Relaxed structures: Ba4Pd3Cu

In Ba4Pd3Cu, one Pd atom in 12 (site 1 of 3) was replaced by Li or Au. All runs used one cell of 32 atoms, in which the atoms and the lattice relaxed.

Ba4Pd3Cu (Pmm2), relaxed in r2SCAN:
{"group": "Pmm2", "cell": {"a": 4.466, "b": 4.67, "c": 11.94}, "sites": [["Ba", "1a", 0, 0, 0.0001], ["Ba", "1b", 0, 0.5, 0.2817], ["Ba", "1c", 0.5, 0, 0.5038], ["Ba", "1d", 0.5, 0.5, 0.7705], ["Cu", "1d", 0.5, 0.5, 0.0867], ["Pd", "1a", 0, 0, 0.7111], ["Pd", "1b", 0, 0.5, 0.5656], ["Pd", "1c", 0.5, 0, 0.192]]}

Ba4Pd3Cu (Pmm2), relaxed in PBEsol:
{"group": "Pmm2", "cell": {"a": 4.397, "b": 4.571, "c": 11.645}, "sites": [["Ba", "1a", 0, 0, 0.9989], ["Ba", "1b", 0, 0.5, 0.2821], ["Ba", "1c", 0.5, 0, 0.5015], ["Ba", "1d", 0.5, 0.5, 0.7725], ["Cu", "1d", 0.5, 0.5, 0.0847], ["Pd", "1a", 0, 0, 0.7104], ["Pd", "1b", 0, 0.5, 0.5666], ["Pd", "1c", 0.5, 0, 0.1949]]}

Ba4Pd3Cu (Pmm2), relaxed in r2SCAN+rVV10:
{"group": "Pmm2", "cell": {"a": 4.436, "b": 4.63, "c": 11.774}, "sites": [["Ba", "1a", 0, 0, 0.9991], ["Ba", "1b", 0, 0.5, 0.2822], ["Ba", "1c", 0.5, 0, 0.5022], ["Ba", "1d", 0.5, 0.5, 0.772], ["Cu", "1d", 0.5, 0.5, 0.0852], ["Pd", "1a", 0, 0, 0.7115], ["Pd", "1b", 0, 0.5, 0.5654], ["Pd", "1c", 0.5, 0, 0.194]]}

Ba4Pd3Cu (Pmm2), relaxed in HSE06:
{"group": "Pmm2", "cell": {"a": 4.456, "b": 4.741, "c": 12.11}, "sites": [["Ba", "1a", 0, 0, 0.2814], ["Ba", "1b", 0, 0.5, 0.0014], ["Ba", "1c", 0.5, 0, 0.7678], ["Ba", "1d", 0.5, 0.5, 0.5062], ["Cu", "1c", 0.5, 0, 0.0852], ["Pd", "1a", 0, 0, 0.5642], ["Pd", "1b", 0, 0.5, 0.7121], ["Pd", "1d", 0.5, 0.5, 0.1932]]}

Li substituting for Pd (site 1 of 3) in Ba4Pd3Cu (Pmm2), 1 in 12, relaxed in r2SCAN:
{"group": "Fmm2", "cell": {"a": 9.357, "b": 18.0, "c": 24.059}, "sites": [["Ba", "4a", 0, 0, 0.4936], ["Ba", "4a", 0, 0, 0.9989], ["Ba", "8b", 0.25, 0.25, 0.3603], ["Ba", "8c", 0, 0.1253, 0.2488], ["Ba", "8c", 0, 0.1323, 0.7528], ["Ba", "8c", 0, 0.2466, 0.4979], ["Ba", "8d", 0.2455, 0, 0.8575], ["Ba", "16e", 0.2378, 0.1304, 0.1146], ["Cu", "16e", 0.2489, 0.1245, 0.9553], ["Li", "4a", 0, 0, 0.6618], ["Pd", "4a", 0, 0, 0.1451], ["Pd", "8b", 0.25, 0.25, 0.2195], ["Pd", "8c", 0, 0.1237, 0.401], ["Pd", "8c", 0, 0.1254, 0.9033], ["Pd", "8c", 0, 0.2458, 0.6442], ["Pd", "8d", 0.2488, 0, 0.7135]]}

Li substituting for Pd (site 1 of 3) in Ba4Pd3Cu (Pmm2), 1 in 12, relaxed in PBEsol:
{"group": "Fmm2", "cell": {"a": 9.164, "b": 17.682, "c": 23.495}, "sites": [["Ba", "4a", 0, 0, 0.4943], ["Ba", "4a", 0, 0, 0.9996], ["Ba", "8b", 0.25, 0.25, 0.3599], ["Ba", "8c", 0, 0.1251, 0.2497], ["Ba", "8c", 0, 0.1309, 0.7536], ["Ba", "8c", 0, 0.2468, 0.4985], ["Ba", "8d", 0.2458, 0, 0.8576], ["Ba", "16e", 0.2375, 0.1304, 0.1139], ["Cu", "16e", 0.2493, 0.1246, 0.9563], ["Li", "4a", 0, 0, 0.6591], ["Pd", "4a", 0, 0, 0.1449], ["Pd", "8b", 0.25, 0.25, 0.219], ["Pd", "8c", 0, 0.1236, 0.4], ["Pd", "8c", 0, 0.1254, 0.9021], ["Pd", "8c", 0, 0.2453, 0.6449], ["Pd", "8d", 0.2479, 0, 0.7137]]}

Li substituting for Pd (site 1 of 3) in Ba4Pd3Cu (Pmm2), 1 in 12, relaxed in r2SCAN+rVV10:
{"group": "Fmm2", "cell": {"a": 9.282, "b": 17.871, "c": 23.707}, "sites": [["Ba", "4a", 0, 0, 0.4944], ["Ba", "4a", 0, 0, 0.9995], ["Ba", "8b", 0.25, 0.25, 0.3601], ["Ba", "8c", 0, 0.1252, 0.2493], ["Ba", "8c", 0, 0.1318, 0.7534], ["Ba", "8c", 0, 0.2465, 0.4984], ["Ba", "8d", 0.2458, 0, 0.8573], ["Ba", "16e", 0.2379, 0.1302, 0.1138], ["Cu", "16e", 0.249, 0.1245, 0.9561], ["Li", "4a", 0, 0, 0.6614], ["Pd", "4a", 0, 0, 0.1445], ["Pd", "8b", 0.25, 0.25, 0.2195], ["Pd", "8c", 0, 0.1236, 0.4002], ["Pd", "8c", 0, 0.1254, 0.9026], ["Pd", "8c", 0, 0.2456, 0.644], ["Pd", "8d", 0.2491, 0, 0.7139]]}

Li substituting for Pd (site 1 of 3) in Ba4Pd3Cu (Pmm2), 1 in 12, relaxed in HSE06:
{"group": "Fmm2", "cell": {"a": 9.487, "b": 17.978, "c": 24.425}, "sites": [["Ba", "4a", 0, 0, 0.0016], ["Ba", "4a", 0, 0, 0.5072], ["Ba", "8b", 0.25, 0.25, 0.1395], ["Ba", "8c", 0, 0.1249, 0.7522], ["Ba", "8c", 0, 0.1327, 0.2481], ["Ba", "8c", 0, 0.2467, 0.5028], ["Ba", "8d", 0.2449, 0, 0.1421], ["Ba", "16e", 0.238, 0.1304, 0.8841], ["Cu", "16e", 0.2487, 0.1245, 0.0438], ["Li", "4a", 0, 0, 0.3397], ["Pd", "4a", 0, 0, 0.8549], ["Pd", "8b", 0.25, 0.25, 0.2797], ["Pd", "8c", 0, 0.1238, 0.5998], ["Pd", "8c", 0, 0.1254, 0.0977], ["Pd", "8c", 0, 0.246, 0.3559], ["Pd", "8d", 0.2455, 0, 0.2864]]}

Au substituting for Pd (site 1 of 3) in Ba4Pd3Cu (Pmm2), 1 in 12, relaxed in r2SCAN:
{"group": "Fmm2", "cell": {"a": 9.36, "b": 17.865, "c": 23.995}, "sites": [["Au", "4a", 0, 0, 0.644], ["Ba", "4a", 0, 0, 0.4984], ["Ba", "4a", 0, 0, 0.9993], ["Ba", "8b", 0.25, 0.25, 0.3598], ["Ba", "8c", 0, 0.1254, 0.2489], ["Ba", "8c", 0, 0.1268, 0.749], ["Ba", "8c", 0, 0.2483, 0.499], ["Ba", "8d", 0.2482, 0, 0.859], ["Ba", "16e", 0.244, 0.127, 0.115], ["Cu", "16e", 0.2495, 0.1247, 0.9564], ["Pd", "4a", 0, 0, 0.1451], ["Pd", "8b", 0.25, 0.25, 0.2182], ["Pd", "8c", 0, 0.124, 0.4031], ["Pd", "8c", 0, 0.1253, 0.9039], ["Pd", "8c", 0, 0.2482, 0.6443], ["Pd", "8d", 0.2491, 0, 0.217]]}

Au substituting for Pd (site 1 of 3) in Ba4Pd3Cu (Pmm2), 1 in 12, relaxed in PBEsol:
{"group": "Fmm2", "cell": {"a": 9.184, "b": 17.571, "c": 23.403}, "sites": [["Au", "4a", 0, 0, 0.6446], ["Ba", "4a", 0, 0, 0.499], ["Ba", "4a", 0, 0, 0.9998], ["Ba", "8b", 0.25, 0.25, 0.3594], ["Ba", "8c", 0, 0.1253, 0.2499], ["Ba", "8c", 0, 0.1266, 0.75], ["Ba", "8c", 0, 0.2483, 0.4996], ["Ba", "8d", 0.2483, 0, 0.8587], ["Ba", "16e", 0.244, 0.1268, 0.1141], ["Cu", "16e", 0.2496, 0.1247, 0.9572], ["Pd", "4a", 0, 0, 0.145], ["Pd", "8b", 0.25, 0.25, 0.2177], ["Pd", "8c", 0, 0.1242, 0.4019], ["Pd", "8c", 0, 0.1254, 0.9026], ["Pd", "8c", 0, 0.2478, 0.6447], ["Pd", "8d", 0.2488, 0, 0.217]]}

Au substituting for Pd (site 1 of 3) in Ba4Pd3Cu (Pmm2), 1 in 12, relaxed in r2SCAN+rVV10:
{"group": "Fmm2", "cell": {"a": 9.284, "b": 17.738, "c": 23.656}, "sites": [["Au", "4a", 0, 0, 0.6441], ["Ba", "4a", 0, 0, 0.4988], ["Ba", "4a", 0, 0, 0.9998], ["Ba", "8b", 0.25, 0.25, 0.3595], ["Ba", "8c", 0, 0.1254, 0.2496], ["Ba", "8c", 0, 0.1268, 0.7498], ["Ba", "8c", 0, 0.2483, 0.4995], ["Ba", "8d", 0.2483, 0, 0.8587], ["Ba", "16e", 0.2442, 0.1269, 0.1142], ["Cu", "16e", 0.2495, 0.1247, 0.9572], ["Pd", "4a", 0, 0, 0.1447], ["Pd", "8b", 0.25, 0.25, 0.2182], ["Pd", "8c", 0, 0.1241, 0.4022], ["Pd", "8c", 0, 0.1254, 0.9029], ["Pd", "8c", 0, 0.248, 0.6441], ["Pd", "8d", 0.249, 0, 0.2172]]}

Au substituting for Pd (site 1 of 3) in Ba4Pd3Cu (Pmm2), 1 in 12, relaxed in HSE06:
{"group": "Fmm2", "cell": {"a": 9.509, "b": 17.838, "c": 24.31}, "sites": [["Au", "4a", 0, 0, 0.6441], ["Ba", "4a", 0, 0, 0.4978], ["Ba", "4a", 0, 0, 0.9987], ["Ba", "8b", 0.25, 0.25, 0.3599], ["Ba", "8c", 0, 0.1251, 0.2479], ["Ba", "8c", 0, 0.1273, 0.748], ["Ba", "8c", 0, 0.2485, 0.4983], ["Ba", "8d", 0.2478, 0, 0.8591], ["Ba", "16e", 0.2441, 0.1271, 0.1163], ["Cu", "16e", 0.2495, 0.1246, 0.9572], ["Pd", "4a", 0, 0, 0.1447], ["Pd", "8b", 0.25, 0.25, 0.219], ["Pd", "8c", 0, 0.1239, 0.4023], ["Pd", "8c", 0, 0.1253, 0.903], ["Pd", "8c", 0, 0.2483, 0.6438], ["Pd", "8d", 0.2498, 0, 0.7174]]}
